Trigonal NaMgVF6 from first principles

The starting structure is that of LiCaGaF6 (P-31c), with Ga replaced by V, Li replaced by Na, and Ca replaced by Mg.

VASP relaxed the atoms and the lattice in PBE+U, with PBE PAW potentials (F, Na_pv, Mg, V_pv), a 520 eV cutoff, Gaussian smearing of 0.05 eV, U = 3.25 eV on V d and 5×5×3 k-points along the computed cell's own vectors. r2SCAN was run once at that geometry, with no U, from the same starting spins. The spins are collinear and spin–orbit coupling is left out, so no moment has an orbital part. An atom's moment is the part within a sphere round it, so the atoms' moments needn't add up to the cell's. In a test, such moments on V to Ni lay typically 0.2 to 0.4 μB from measured ordered moments. In a test, a search of spin orders like the one below ended with antiparallel spins for three in four known antiferromagnets, and with parallel ones for seven in eight ferromagnets.

Computing times, on virtual CPUs of a shared Intel Xeon server
Method | k-points | Work | Runs | Total CPU time
PBE+U (VASP) | 5×5×3 | 1 cell of 18 atoms, relaxed | 3 | 23 min
r2SCAN (VASP) | 5×5×3 | 1 cell of 18 atoms, fixed geometry | 1 | 32 min
A total includes any relaxation, mostly from another method's geometry, and further runs for band edges, spin states, other properties or references, whose cells and meshes can differ.

The PBE+U formation energy is against the pure elements, each relaxed by the same method but with no U on V. It includes the fitted corrections of Wang et al. (2021) that the Materials Project uses: −0.462 eV for each F and −1.700 eV for each V. In a test on known compounds, such values lay typically 0.05 eV per atom from measured enthalpies, and over 0.18 in one case of ten. It doesn't show whether the crystal is stable against other compounds.

The crystal is trigonal (P-31c). Its 18-atom cell in extended XYZ format, in Å:
18
Lattice="5.3116 0 0 -2.6558 4.6 0 0 0 8.966" pbc="T T T"
F 4.291 1.389 1.118
F -0.692 1.579 5.601
F 1.635 3.211 5.601
F -0.942 4.41 5.601
F 3.598 0.19 3.365
F 1.963 3.021 1.118
F 1.714 0.19 1.118
F 1.021 1.389 3.365
F 0.692 1.579 7.848
F 3.348 3.021 3.365
F -1.635 3.211 7.848
F 0.942 4.41 7.848
Na 0 3.067 2.242
Na 2.656 1.533 6.725
Mg 0 0 0
Mg 0 0 4.483
V 2.656 1.533 2.242
V 0 3.067 6.725

Spin moments in μB, in the same order of atoms:
PBE+U: 0.00 0.00 0.00 0.00 0.00 0.00 0.00 0.00 0.00 0.00 0.00 0.00 0.00 0.00 0.00 0.00 1.89 1.89
r2SCAN: 0.01 0.01 0.01 0.01 0.01 0.01 0.01 0.01 0.01 0.01 0.01 0.01 0.00 0.00 0.00 0.00 1.85 1.85

Property | Method and value
Net spin moment of the 18-atom cell | PBE+U gives 4.00 μB, r2SCAN gives 4.00 μB
Formation energy | PBE+U gives −3.371 eV/atom
Volume | PBE+U gives 12.17 Å³ per atom

In PBE+U the state given has parallel spins, and a gap at the computed k-points. Its spins started with sizes of 3 μB on V. The crystal was first relaxed from a start with parallel spins, and one other pattern of signs was then tried at that geometry. The first state is the one given. The other had antiparallel spins that cancel, and lay within 1 meV per atom of V of it, above or below. So small a difference leaves the true order open. The relaxation kept the symmetry of the atoms and their starting spins. Any distortions of under 0.02 Å were then averaged out.